Co6BSn2 (P-62m)

Co6BSn2 was modelled from Co6BGe2 (P-62m) by replacing Ge by Sn.

How was it computed?
The geometry is from PBEsol (GPAW, 650 eV cutoff) under symmetry constraints. Single-point runs followed with MVS (VASP). Values from the machine-learned potential PET-OMat-S and r2SCAN (VASP) follow a separate relaxation.

Computing times, on virtual CPUs of a shared Intel Xeon server
Method | k-points | One run
PBEsol (GPAW) | 6×6×12 | 2.3 min on 8 CPUs
MVS (VASP) | 6×6×12 | not given
r2SCAN (VASP) | 6×6×12 | not given
PET-OMat-S | n/a | under 1 s on 1 CPU
PBEsol+DMFT (w2dynamics) | 16×8×8 | not given
One run is the wall time to compute the 9-atom cell from scratch, at fixed geometry with those k-points, plus any analysis of its bands, orbitals and charges, which differs between methods. DMFT's k-points and times are for primitive cells, which can have fewer atoms, and one run covers its bands and all the iterations of its loop.

MVS is the meta-GGA “made very simple”, a forerunner of SCAN. The density of states is a broadened average over interpolated bands, and can be 20% or more from the value at the Fermi level itself. The spins were started parallel, and another order may lie lower.

What does the calculation predict?
Property | Method and value
Formation energy (eV/atom) | PBEsol gives 0.027, PET-OMat-S gives 0.059
Spin moment per atom (μB) | PBEsol gives 0.65, MVS gives 0.85, r2SCAN gives 0.87
Volume per atom (Å³) | PBEsol gives 12.06, PET-OMat-S gives 12.57
Bulk modulus (GPa) | PET-OMat-S gives 144
Density of states at E_F (states/eV per atom) | PBEsol gives 1.30, MVS gives 1.16, r2SCAN gives 0.68

It has no band gap in PBEsol, and the states at the Fermi level are mainly Co d. Dynamical mean-field theory (PBEsol+DMFT in w2dynamics; U = 7.3 eV and J = 0.88 eV on Co d) describes the paramagnet at 600 K. Such results depend on U and J. The paramagnet is a Fermi liquid. It has a mass enhancement of 2.0 and no large unscreened d moment.

What is known of its stability?
At 0 K, PET-OMat-S finds no imaginary vibration in a supercell of 18 atoms. In PBEsol it is unstable against its elements.

Where are the atoms?
data_Co6BSn2
_symmetry_space_group_name_H-M 'P-62m'
_symmetry_Int_Tables_number 189
_cell_length_a 6.611
_cell_length_b 6.611
_cell_length_c 2.866
_cell_angle_alpha 90
_cell_angle_beta 90
_cell_angle_gamma 120
loop_
_atom_site_label
_atom_site_fract_x
_atom_site_fract_y
_atom_site_fract_z
B1 0 0 0.5
Co1 0 0.2235 0
Co2 0 0.6507 0.5
Sn1 0.3333 0.6667 0